Triclinic Zr3CuAu2Ga3Sn3 from first principles

This crystal was derived from ZrAuGaSn (Pmmm) by replacing 33.3% of the Au by Cu in an ordered pattern.

The geometry is from PBEsol (our DFT code, 420 eV cutoff) under symmetry constraints. Values from the hybrid HSE06 (our DFT code) and the machine-learned potential MACE-MPA-0 follow a separate relaxation.

Computing times, on virtual CPUs of a shared AMD EPYC server
Method | k-points | One run
PBEsol (our DFT code) | 6×6×4 | 95 s on 1 CPU
r2SCAN (our DFT code) | 6×6×4 | 53 s on 2 CPUs
MS-PBEl (VASP) | 6×6×4 | not given
HSE06 (our DFT code) | 6×6×4 | 96 s on 8 CPUs
MACE-MPA-0 | n/a | under 1 s on 1 CPU
One run is the wall time to compute the 12-atom cell from scratch, at fixed geometry with those k-points, plus any analysis of its bands, orbitals and charges, which differs between methods.

HSE06 tends to make a metal's bands too wide and its moments too large, so a GGA is often nearer to measurement. The density of states is a broadened average over interpolated bands, and can be 20% or more from the value at the Fermi level itself.

The crystal is triclinic (P-1). Its primitive cell in fractional coordinates:
a, b, c = 5.788, 5.961, 7.256 Å; α, β, γ = 85.79°, 91.49°, 117.95°
Ga 0.8368 0.6711 0.3328
Ga 0.1632 0.3289 0.6672
Ga 0.5 0 0
Zr 0 0 0
Zr 0.3415 0.6699 0.3264
Zr 0.6585 0.3301 0.6736
Sn 0 0.5 0
Sn 0.345 0.1761 0.3252
Sn 0.655 0.8239 0.6748
Cu 0.5 0.5 0
Au 0.841 0.1736 0.3445
Au 0.159 0.8264 0.6555

Formation energy (eV/atom): PBEsol gives −0.457, HSE06 gives −0.438, MACE-MPA-0 gives −0.406
Volume per atom (Å³): PBEsol gives 18.38, HSE06 gives 18.81, MACE-MPA-0 gives 19.21
Bulk modulus (GPa): PBEsol gives 118, MACE-MPA-0 gives 102
Density of states within 0.4 eV of E_F (states/eV per atom): PBEsol gives 0.41, HSE06 gives 0.31
Shear modulus (GPa): PBEsol gives 44, MACE-MPA-0 gives 39

It has no band gap in PBEsol. It has none in HSE06 either.

At 0 K, PBEsol finds no imaginary vibration at the zone centre. Its PBEsol energy of mixing from ZrAuGaSn and ZrCuGaSn in the Pmmm structure is +4 meV/atom.